Monoclinic Sr5Ca3N4Se from first principles

This crystal was modelled from Ca8N4Se (F-43m) by replacing 62.5% of the Ca by Sr in an ordered pattern.

Structure relaxed by HSE06 in our DFT code. Relaxed separately: r2SCAN (our DFT code) and the machine-learned potential PET-OMat-S.

Computing times, on virtual CPUs of a shared Intel Xeon server
Method | k-points | One run
HSE06 (our DFT code) | 4×4×4 | 3.9 min on 4 CPUs
HSE06 (VASP) | 2×2×2 | not given
r2SCAN (our DFT code) | 4×4×4 | 2.9 min on 2 CPUs
r2SCAN+D3(BJ)-ATM (our DFT code) | 4×4×4 | 2.1 min on 2 CPUs
DD-RSH-CAM (our DFT code) | 2×2×2 | 2.3 min on 1 CPU
PET-OMat-S | n/a | under 1 s on 1 CPU
One run is the wall time to compute the 13-atom cell from scratch, at fixed geometry with those k-points, plus any analysis of its bands, orbitals and charges, which differs between methods. One run of DD-RSH-CAM (our DFT code) leaves out the run for its permittivity. Semilocal runs correct the energies, forces and stresses of HSE06 (VASP) for a coarse k-mesh, and a single run's time leaves them out.

The crystal is monoclinic (Cm). Its primitive cell in extended XYZ format, in Å:
13
Lattice="0.0462 5.839 5.839 5.2516 0.2136 5.6699 5.2516 5.6699 0.2136" pbc="T T T"
N 4.035 7.194 4.483
N 4.035 4.483 7.194
N 6.645 7.386 7.386
N 6.597 4.362 4.362
Sr 6.667 9.982 7.574
Sr 6.667 7.574 9.982
Sr 6.699 4.707 7.059
Sr 6.699 7.059 4.707
Sr 4.168 7.092 7.092
Ca 9.027 9.841 9.841
Ca 9.041 7.701 7.701
Ca 4.266 4.72 4.72
Se 9.803 5.84 5.84

Property | Method and value
Band gap (eV) | HSE06 gives 0.69, r2SCAN gives 0.44
Formation energy (eV/atom) | HSE06 gives −0.784, r2SCAN gives −0.956, PET-OMat-S gives −0.825
Volume per atom (Å³) | HSE06 gives 25.63, r2SCAN gives 25.63, PET-OMat-S gives 25.84
Bulk modulus (GPa) | PET-OMat-S gives 40
Harmonic-mean electron mass (m_e) | r2SCAN gives 1.300
Harmonic-mean hole mass (m_e) | r2SCAN gives 0.66

In HSE06 the gap is indirect. OFR2 in the program VASP has no result, as it failed a test of convergence.

At 0 K, PBEsol in our DFT code finds no imaginary vibration at the zone centre.